Computed properties of Cu3Al2InSe6 (C2)

Cu3Al2InSe6 was built from CuAlSe2 (P-4m2) by replacing 33.3% of the Al by In in an ordered pattern.

How was it computed?
The geometry is from rVV10 (our DFT code, 420 eV cutoff) under symmetry constraints. Single-point runs followed with the hybrid HISS+SOC (our DFT code). Values from the hybrid HSE06+D3(BJ) (our DFT code) follow a separate relaxation.

Computing times, on virtual CPUs of a shared AMD EPYC server
Method | k-points | One run
rVV10 (our DFT code) | 5×5×4 | 2 min on 1 CPU
r2SCAN+D3(BJ) (our DFT code) | 5×5×4 | 86 s on 1 CPU
TASK (GPAW) | 5×5×4 | not given
HISS+SOC (our DFT code) | 3×3×2 | 3.6 min on 6 CPUs
HSE06+D3(BJ) (our DFT code) | 3×3×2 | 2.3 min on 1 CPU
One run is the wall time to compute the 12-atom cell from scratch, at fixed geometry with those k-points, plus any analysis of its bands, orbitals and charges, which differs between methods. Semilocal runs correct the energies, forces and stresses of HSE06+D3(BJ) (our DFT code) for a coarse k-mesh, and a single run's time leaves them out.

HSE06+D3(BJ) (our DFT code): In tests on layered crystals, this functional made a layer's own lattice about 1% too small, and put the layers about 3% too close. HISS is a doubly range-separated hybrid on PBE, with exact exchange only at middle range. The HSE06+D3(BJ) k-mesh is coarse, which can put its gap about 0.1 eV off. The geometry comes from the rVV10 functional, which tends to make lattice constants too large, by up to about 3%.

Where are the atoms?
{"space_group": "C2 (No. 5)", "abc_angstrom": [12.572, 5.68, 8.005], "angles": [90, 107.76, 90], "sites": [["In", "2b", 0, 0.8343, 0.5], ["Al", "4c", 0.3292, 0.8332, 0.158], ["Cu", "4c", 0.332, 0.3331, 0.1662], ["Cu", "2b", 0, 0.332, 0.5], ["Se", "4c", 0.0033, 0.5605, 0.2236], ["Se", "4c", 0.1867, 0.1083, 0.5889], ["Se", "4c", 0.1582, 0.0818, 0.0906]]}

What is known of its stability?
At 0 K, rVV10 finds no imaginary vibration at the zone centre. Its rVV10 energy of mixing from CuAlSe2 and CuInSe2 in the P-4m2 structure is −9 meV/atom.

What does the calculation predict?
Method | Band gap (eV) | Formation energy (eV/atom) | Volume per atom (Å³) | Bulk modulus (GPa)
rVV10 | 0.28 | −0.416 | 22.68 | 31
HSE06+D3(BJ) | 1.48 | −0.567 | 20.55 | n/a
HISS+SOC | 1.62 | n/a | n/a | n/a

The rVV10 gap is so narrow that the bands may be crossed or inverted.